Computed properties of Sr3CaBi6 (C2)

This crystal was built from Ba2Bi3 (Immm) by replacing Ba by Ca, then replacing 75% of the Ca by Sr in an ordered pattern.

How was it computed?
The geometry is from PBEsol (420 eV cutoff) under symmetry constraints. Values from the machine-learned potential MACE-MPA-0 and r2SCAN follow a separate relaxation.

Computing times, on virtual CPUs of a shared AMD EPYC server
Method | k-points | One run
PBEsol | 6×6×5 | 2.2 min on 1 CPU
r2SCAN | 6×6×5 | 2.3 min on 1 CPU
MACE-MPA-0 | n/a | under 1 s on 1 CPU
One run is the wall time to compute the 10-atom cell from scratch, at fixed geometry with those k-points, plus any analysis of its bands, orbitals and charges, which differs between methods.

The density of states is a broadened average over interpolated bands, and can be 20% or more from the value at the Fermi level itself.

Where are the atoms?
data_Sr3CaBi6
_symmetry_space_group_name_H-M 'C2'
_symmetry_Int_Tables_number 5
_cell_length_a 9.113
_cell_length_b 9.41
_cell_length_c 9.016
_cell_angle_alpha 90
_cell_angle_beta 119.53
_cell_angle_gamma 90
loop_
_atom_site_label
_atom_site_fract_x
_atom_site_fract_y
_atom_site_fract_z
Sr1 0 0.2792 0
Sr2 0 0.2728 0.5
Sr3 0 0.721 0
Ca1 0 0.7288 0.5
Bi1 0.4858 0.496 0.2435
Bi2 0.2977 0.0031 0.1595
Bi3 0.2972 0 0.6372

What does the calculation predict?
Property | PBEsol | MACE-MPA-0 | r2SCAN
Formation energy (eV/atom) | −0.714 | −0.688 | −0.800
Volume per atom (Å³) | 33.64 | 36.05 | 34.89
Bulk modulus (GPa) | 39 | 36 | 38
Density of states within 0.4 eV of E_F (states/eV per atom) | 0.42 | n/a | 0.39
Shear modulus (GPa) | 17 | 15 | 17
Debye temperature from elasticity (K) | 154 | 145 | 154

It has no band gap in PBEsol, and the states at the Fermi level are mainly Bi p.

What is known of its stability?
At 0 K, PBEsol finds no imaginary vibration at the zone centre, though MACE-MPA-0 finds a vibration that is very soft or unstable. Its PBEsol energy of mixing from Ca2Bi3 and Sr2Bi3 in the Immm structure is +4 meV/atom.